Monoclinic Bi4NO4Cl from first principles

This crystal was built from Bi4NO4I (C2/m; itself made from Bi2O2Se by substitution) by replacing I by Cl.

Method
We optimised the atoms and lattice with plane-wave PBEsol in VASP, keeping the symmetry. We then ran TPSS (VASP) on the result. For comparison we relaxed it with the machine-learned potential SevenNet-0.

Computing times, on virtual CPUs of a shared server
Method | k-points | One run
PBEsol (VASP) | 7×7×3 | 3.5 min on 2 CPUs
TPSS (VASP) | 7×7×3 | 6.6 min on 2 CPUs
SevenNet-0 | n/a | under 1 s on 1 CPU
One run is the wall time to compute the 10-atom cell from scratch, at fixed geometry with those k-points, plus any analysis of its bands, orbitals and charges, which differs between methods.

A machine-learned potential finds that this structure, once disturbed, distorts and gains at least 18 meV per atom. Spin-orbit coupling is left out of the properties listed below, though the crystal holds Bi.

Properties
Band gap (eV): PBEsol gives 0.59, TPSS gives 0.67
Formation energy (eV/atom): PBEsol gives −0.847, SevenNet-0 gives −0.826
Volume per atom (Å³): PBEsol gives 17.53, SevenNet-0 gives 18.94
Harmonic-mean electron mass (m_e): PBEsol gives 0.301
Harmonic-mean hole mass (m_e): PBEsol gives 0.94

In PBEsol the gap is direct; the valence edge is mainly N p and O p; the conduction edge is mainly Bi p.

Stability
At 0 K, SevenNet-0 finds it unstable, with imaginary vibration at the zone centre (down to 159i cm⁻¹).

Structure
The crystal is monoclinic (C2/m). Its primitive cell in extended XYZ format, in Å:
10
Lattice="5.8274 -1.79 0.3389 5.8274 1.79 0.3389 -1.7399 0 8.3004" pbc="T T T"
N -0.87 0 4.15
O 8.331 0 1.422
O 2.348 0 3.319
O 7.566 0 5.659
O 1.583 0 7.556
Cl 0 0 0
Bi 3.705 0 1.502
Bi 6.493 0 3.764
Bi 3.422 0 5.214
Bi 6.21 0 7.476